LiAg3O2 (Amm2)

This crystal was built from Li2O (Pnnm) by replacing 75% of the Li by Ag in an ordered pattern.

The geometry is from r2SCAN (our DFT code, 500 eV cutoff) under symmetry constraints. Values from the hybrid HSE06 (our DFT code), PBEsol (our DFT code) and the machine-learned potential MACE-MPA-0 follow a separate relaxation.

Computing times, on virtual CPUs of a shared AMD EPYC server
Method | k-points | One run
r2SCAN (our DFT code) | 8×8×11 | 76 s on 1 CPU
r2SCAN (VASP) | 8×8×11 | not given
PBEsol (our DFT code) | 8×8×11 | 53 s on 1 CPU
r2SCAN+D3(BJ)-ATM (our DFT code) | 8×8×11 | 46 s on 1 CPU
HSE06 (our DFT code) | 8×8×10 | 2 min on 6 CPUs
HISS (our DFT code) | 8×8×10 | 2.2 min on 6 CPUs
RPA@r2SCAN (VASP) | n/a | not given
MACE-MPA-0 | n/a | under 1 s on 1 CPU
One run is the wall time to compute the 6-atom cell from scratch, at fixed geometry with those k-points, plus any analysis of its bands, orbitals and charges, which differs between methods. The RPA's time for a cell covers about twenty starts of its program, on the primitive cell and several k-meshes, which count as one run.

The cell's proportions changed by 29% as it relaxed. A machine-learned potential finds that this structure, once disturbed, distorts and gains at least 52 meV per atom.

The crystal is orthorhombic (Amm2). Its primitive cell in POSCAR format:
LiAg3O2
1.0
0 -3.9041 3.4553
0 3.9041 3.4553
-3.0824 0 0
Li Ag O
1 3 2
Direct
0.2953 0.2953 0
0.7148 0.7148 0
0.7826 0.2314 0.5
0.2314 0.7826 0.5
0.0293 0.0293 0
0.4466 0.4466 0.5

Li has 3 O at 1.84 to 1.86 Å; Ag has 3 O at 2.17 to 2.41 Å.

Property | Method and value
Band gap (eV) | r2SCAN gives 0.00, HSE06 gives 0.45, PBEsol gives 0.00
Volume per atom (Å³) | r2SCAN gives 13.86, HSE06 gives 14.08, PBEsol gives 13.52, MACE-MPA-0 gives 14.71
Harmonic-mean electron mass (m_e) | HSE06 gives 0.408
Harmonic-mean hole mass (m_e) | HSE06 gives 0.46

It has no band gap in r2SCAN. The hybrid HISS in our DFT code disagrees on the band gap, giving 1.00 eV.

At 0 K, r2SCAN finds it unstable, with imaginary vibration at the zone centre (down to 214i cm⁻¹).